Ca2CdMn2O7 (Cmcm)

The starting structure is that of Ca3Mn2O7 (Cmcm), with the Ca on one of its sites replaced by Cd.

VASP relaxed the atoms and the lattice in PBE+U, with PBE PAW potentials (O, Ca_pv, Mn_pv, Cd), a 520 eV cutoff, Gaussian smearing of 0.05 eV, U = 3.9 eV on Mn d and 5×5×4 k-points along the computed cell's own vectors. r2SCAN was run once at that geometry, with no U, from the same starting spins. The spins are collinear and spin–orbit coupling is left out, so no moment has an orbital part. An atom's moment is the part within a sphere round it, so the atoms' moments needn't add up to the cell's. In a test, such moments on V to Ni lay typically 0.2 to 0.4 μB from measured ordered moments. In a test, a search of spin orders like the one below ended with antiparallel spins for three in four known antiferromagnets, and with parallel ones for seven in eight ferromagnets.

Computing times, on virtual CPUs of a shared server
Method | k-points | Work | Runs | Total CPU time
PBE+U (VASP) | 5×5×4 | 1 cell of 24 atoms, relaxed | 4 | 3.6 h
r2SCAN (VASP) | 5×5×4 | 1 cell of 24 atoms, fixed geometry | 1 | 2.2 h
A total includes any relaxation, mostly from another method's geometry, and further runs for band edges, spin states, other properties or references, whose cells and meshes can differ.

A machine-learned potential finds that the relaxed structure, once disturbed, distorts and gains about 11 meV per atom or more. The PBE+U formation energy is against the pure elements, each relaxed by the same method but with no U on Mn. It includes the fitted corrections of Wang et al. (2021) that the Materials Project uses: −0.687 eV for each O and −1.668 eV for each Mn. In a test on known compounds, such values lay typically 0.05 eV per atom from measured enthalpies, and over 0.18 in one case of ten. It doesn't show whether the crystal is stable against other compounds.

The crystal is orthorhombic, Cmcm (No. 63), with a = 19.187 Å, b = 5.423 Å, c = 5.356 Å. These and the sites are of the conventional cell, and the computed one has 24 atoms.

Element | Site | Position | Spin moment in PBE+U (μB) | Spin moment in r2SCAN (μB)
O | 8g | 0.1962, 0.3137, 1/4 | −0.05 | 0.01
O | 8e | 0.4201, 0, 0 | −0.07 | 0.00
O | 8e | 0.1203, 0, 0 | −0.08 | 0.00
O | 4c | 0, 0.1448, 1/4 | −0.05 | 0.03
Ca | 8g | 0.3135, 0.2352, 1/4 | 0.01 | 0.01
Mn | 8g | 0.0986, 0.2422, 1/4 | 3.16 | 2.88
Cd | 4c | 0, 0.7341, 1/4 | 0.01 | 0.01

Net spin moment of the 24-atom cell: PBE+U gives 12.00 μB, r2SCAN gives 11.99 μB
Formation energy: PBE+U gives −2.271 eV/atom
Volume: PBE+U gives 11.61 Å³ per atom

In PBE+U the state given has parallel spins, and a gap at the computed k-points. Its spins started with sizes of 5 μB on Mn. The crystal was first relaxed from a start with parallel spins, and two other patterns of signs were then tried at that geometry. The first state is the one given. The nearest other had antiparallel spins that cancel, and lay 4 meV per atom of Mn above it. So small a difference leaves the true order open. The relaxation kept the symmetry of the atoms and their starting spins. Any distortions of under 0.02 Å were then averaged out.